Relaxed structures: PbSe

In PbSe, one Pb atom in 16 was replaced by Si, Ca or Rh. All runs used one cell of 32 atoms, in which the atoms and the lattice relaxed.

PbSe (Fm-3m), relaxed in SG4 (VASP):
{"group": "Fm-3m", "cell": {"a": 6.089}, "sites": [["Pb", "4b", 0, 0, 0.5], ["Se", "4a", 0, 0, 0]]}

Si substituting for Pb in PbSe (Fm-3m), 1 in 16, relaxed in r2SCAN (VASP):
{"group": "R3m", "cell": {"a": 17.404, "c": 10.742}, "sites": [["Pb", "9b", 0.0829, 0.1659, 0.7972], ["Pb", "9b", 0.1669, 0.3338, 0.4664], ["Pb", "9b", 0.1687, 0.0844, 0.4668], ["Pb", "18c", 0.0866, 0.4183, 0.7928], ["Se", "3a", 0, 0, 0.6243], ["Se", "9b", 0.0734, 0.1468, 0.2771], ["Se", "9b", 0.1668, 0.3335, 0.957], ["Se", "9b", 0.1735, 0.0868, 0.9497], ["Se", "18c", 0.0006, 0.2513, 0.623], ["Si", "3a", 0, 0, 0.1655]]}

Si substituting for Pb in PbSe (Fm-3m), 1 in 16, relaxed in PBEsol (VASP):
{"group": "R3m", "cell": {"a": 17.19, "c": 10.57}, "sites": [["Pb", "9b", 0.0829, 0.1657, 0.796], ["Pb", "9b", 0.1676, 0.3353, 0.4663], ["Pb", "9b", 0.1681, 0.084, 0.4637], ["Pb", "18c", 0.0857, 0.4182, 0.7926], ["Se", "3a", 0, 0, 0.6243], ["Se", "9b", 0.0743, 0.1485, 0.2771], ["Se", "9b", 0.1667, 0.3334, 0.9578], ["Se", "9b", 0.1687, 0.0843, 0.955], ["Se", "18c", 0.0004, 0.2509, 0.6238], ["Si", "3a", 0, 0, 0.1572]]}

Ca substituting for Pb in PbSe (Fm-3m), 1 in 16, relaxed in SG4 (VASP):
{"group": "Im-3m", "cell": {"a": 12.16}, "sites": [["Ca", "2a", 0, 0, 0], ["Pb", "6b", 0, 0, 0.5], ["Pb", "24h", 0, 0.2496, 0.2496], ["Se", "8c", 0.25, 0.25, 0.25], ["Se", "12d", 0, 0.25, 0.5], ["Se", "12e", 0, 0, 0.2453]]}

Rh substituting for Pb in PbSe (Fm-3m), 1 in 16, spin-polarized, relaxed in r2SCAN (VASP):
{"group": "R3m", "cell": {"a": 17.334, "c": 10.626}, "sites": [["Pb", "9b", 0.0117, 0.5058, 0.609], ["Pb", "9b", 0.0821, 0.1642, 0.2962], ["Pb", "9b", 0.1664, 0.0832, 0.9571], ["Pb", "18c", 0.0863, 0.418, 0.288], ["Rh", "3a", 0, 0, 0.6254], ["Se", "3a", 0, 0, 0.1262], ["Se", "9b", 0.0001, 0.5, 0.126], ["Se", "9b", 0.077, 0.154, 0.7806], ["Se", "9b", 0.1403, 0.0701, 0.4869], ["Se", "18c", 0.0841, 0.4157, 0.7934]]}

Rh substituting for Pb in PbSe (Fm-3m), 1 in 16, spin-polarized, relaxed in PBEsol (VASP):
{"group": "R3m", "cell": {"a": 17.126, "c": 10.484}, "sites": [["Pb", "9b", 0.0133, 0.5067, 0.8593], ["Pb", "9b", 0.0821, 0.1643, 0.5459], ["Pb", "9b", 0.1663, 0.0831, 0.2069], ["Pb", "18c", 0.086, 0.4178, 0.538], ["Rh", "3a", 0, 0, 0.8793], ["Se", "3a", 0, 0, 0.3751], ["Se", "9b", 0, 0.5, 0.375], ["Se", "9b", 0.0742, 0.1483, 0.0241], ["Se", "9b", 0.138, 0.069, 0.7387], ["Se", "18c", 0.0839, 0.4162, 0.0418]]}
